Relaxed structures: In7GaSb8

The amount of Ge in In7GaSb8 was varied, by putting it in place of one Sb atom (site 4 of 4) in cells of 32 and 16 atoms. In each cell the atoms and the lattice relaxed.

In7GaSb8 (P-4m2), relaxed in r2SCAN (VASP):
{"group": "P-4m2", "cell": {"a": 4.602, "c": 26.021}, "sites": [["Ga", "1c", 0.5, 0.5, 0.5], ["In", "1b", 0.5, 0.5, 0], ["In", "2e", 0, 0, 0.1269], ["In", "2e", 0, 0, 0.3807], ["In", "2f", 0.5, 0.5, 0.2538], ["Sb", "2g", 0, 0.5, 0.0635], ["Sb", "2g", 0, 0.5, 0.3173], ["Sb", "2g", 0, 0.5, 0.5556], ["Sb", "2g", 0, 0.5, 0.8096]]}

In7GaSb8 (P-4m2), relaxed in PBEsol (VASP):
{"group": "P-4m2", "cell": {"a": 4.58, "c": 25.849}, "sites": [["Ga", "1c", 0.5, 0.5, 0.5], ["In", "1b", 0.5, 0.5, 0], ["In", "2e", 0, 0, 0.1269], ["In", "2e", 0, 0, 0.3807], ["In", "2f", 0.5, 0.5, 0.2539], ["Sb", "2g", 0, 0.5, 0.0635], ["Sb", "2g", 0, 0.5, 0.3173], ["Sb", "2g", 0, 0.5, 0.5556], ["Sb", "2g", 0, 0.5, 0.8096]]}

Ge substituting for Sb (site 4 of 4) in In7GaSb8 (P-4m2), 6.25% Ge, relaxed in r2SCAN (VASP):
32
Lattice="-4.5905 4.5795 0 -4.5905 -4.5795 0 4.5905 0 25.8493" pbc="T T T"
In -2.295 -2.284 0.017
In -2.295 2.284 0.017
Sb -4.591 -2.29 1.668
Sb -4.591 2.29 1.668
In -4.603 0 3.331
In 0.013 0 3.331
Sb -6.886 0 5.001
Sb -2.295 0 4.964
In -2.295 -2.269 6.653
In -2.295 2.269 6.653
Sb -4.591 -2.29 8.304
Sb -4.591 2.29 8.304
In -4.715 0 9.984
In 0.124 0 9.984
Ge -6.886 0 11.504
Sb -2.295 0 11.488
Ga -2.295 -2.412 12.79
Ga -2.295 2.412 12.79
Sb 0 -2.29 14.256
Sb 0 2.29 14.256
In -4.572 0 15.918
In -0.018 0 15.918
Sb -2.295 0 17.595
Sb 2.295 0 17.561
In -2.295 -2.301 19.239
In -2.295 2.301 19.239
Sb 0 -2.29 20.894
Sb 0 2.29 20.894
In -4.585 0 22.553
In -0.005 0 22.553
Sb -2.295 0 24.212
Sb 2.295 0 24.2

Ge substituting for Sb (site 4 of 4) in In7GaSb8 (P-4m2), 6.25% Ge, relaxed in PBEsol (VASP):
32
Lattice="-4.5735 4.5625 0 -4.5735 -4.5625 0 4.5735 0 25.6558" pbc="T T T"
In -2.287 -2.275 0.018
In -2.287 2.275 0.018
Sb -4.574 -2.281 1.657
Sb -4.574 2.281 1.657
In -4.588 0 3.308
In 0.014 0 3.308
Sb -2.287 0 4.929
Sb -6.86 0 4.969
In -2.287 -2.26 6.606
In -2.287 2.26 6.606
Sb -4.574 -2.281 8.248
Sb -4.574 2.281 8.248
In -4.696 0 9.912
In 0.123 0 9.912
Ge -6.86 0 11.42
Sb -2.287 0 11.402
Ga -2.287 -2.399 12.691
Ga -2.287 2.399 12.691
Sb 0 -2.281 14.143
Sb 0 2.281 14.143
In -4.555 0 15.795
In -0.018 0 15.795
Sb 2.287 0 17.424
Sb -2.287 0 17.46
In -2.287 -2.294 19.093
In -2.287 2.294 19.093
Sb 0 -2.281 20.736
Sb 0 2.281 20.736
In -4.567 0 22.385
In -0.006 0 22.385
Sb -2.287 0 24.032
Sb 2.287 0 24.018

Ge substituting for Sb (site 4 of 4) in In7GaSb8 (P-4m2), 12.5% Ge, relaxed in r2SCAN (VASP):
16
Lattice="4.5465 0 0 0 4.5515 0 0 0 25.9028" pbc="T T T"
In 2.273 2.276 0.024
Sb 0 2.276 1.69
In 0 0 3.363
Sb 2.273 0 5.031
In 2.273 2.276 6.713
Sb 0 2.276 8.384
In 0 0 10.085
Ge 2.273 0 11.552
Ga 2.273 2.276 12.72
Sb 0 2.276 14.227
In 0 0 15.898
Sb 2.273 0 17.575
In 2.273 2.276 19.247
Sb 0 2.276 20.919
In 0 0 22.588
Sb 2.273 0 24.257

Ge substituting for Sb (site 4 of 4) in In7GaSb8 (P-4m2), 12.5% Ge, relaxed in PBEsol (VASP):
16
Lattice="4.5232 0 0 0 4.5317 0 0 0 25.744" pbc="T T T"
In 2.262 2.266 0.022
Sb 0 2.266 1.681
In 0 0 3.343
Sb 2.262 0 5.004
In 2.262 2.266 6.674
Sb 0 2.266 8.339
In 0 0 10.026
Ge 2.262 0 11.482
Ga 2.262 2.266 12.638
Sb 0 2.266 14.137
In 0 0 15.797
Sb 2.262 0 17.465
In 2.262 2.266 19.126
Sb 0 2.266 20.79
In 0 0 22.448
Sb 2.262 0 24.108
